Trigonal Ta3W3C4 from first principles

This crystal was derived from Ta3Mo3C4 (P3m1; itself made from Ta3C2 by substitution) by replacing Mo by W.

PBE: plane-wave DFT (GPAW), gave the structure
MACE-MPA-0: machine-learned potential, relaxed for itself

Computing times, on virtual CPUs of a shared server
Method | k-points | One run
PBE (GPAW) | 11×11×1 | 3.3 min on 8 CPUs
r2SCAN (Quantum ESPRESSO) | 11×11×1 | not given
MACE-MPA-0 | n/a | under 1 s on 1 CPU
One run is the wall time to compute the 20-atom cell from scratch, at fixed geometry with those k-points, plus any analysis of its bands, orbitals and charges, which differs between methods.

The density of states is a broadened average over interpolated bands, and can be 20% or more from the value at the Fermi level itself. The formation energy's elemental references include diamond-cubic C.

Method | Formation energy (eV/atom) | Volume per atom (Å³) | Bulk modulus (GPa) | Density of states within 0.4 eV of E_F (states/eV per atom)
PBE | −0.252 | 12.38 | n/a | 0.42
MACE-MPA-0 | −0.257 | 12.27 | 322 | n/a

It has no band gap in PBE, and the states at the Fermi level are mainly W d and Ta d.

At 0 K, MACE-MPA-0 finds no imaginary vibration in a supercell of 80 atoms.

The crystal is trigonal (P3m1). Its primitive cell in extended XYZ format, in Å:
20
Lattice="-1.558 2.6985 0 -1.558 -2.6985 0 0 0 29.4564" pbc="T T T"
C -1.558 0.9 27.009
C -1.558 -0.9 7.107
C 0 0 17.202
C -1.558 0.9 22.285
C -1.558 -0.9 2.421
C 0 0 12.316
C -1.558 0.9 9.664
C -1.558 -0.9 19.737
W 0 0 25.831
W -1.558 0.9 6.051
W 0 0 21.084
W -1.558 -0.9 28.169
W 0 0 8.379
W -1.558 0.9 18.422
Ta -1.558 -0.9 16.026
Ta -1.558 -0.9 23.484
Ta 0 0 3.647
Ta -1.558 0.9 13.531
Ta -1.558 0.9 1.16
Ta -1.558 -0.9 11.04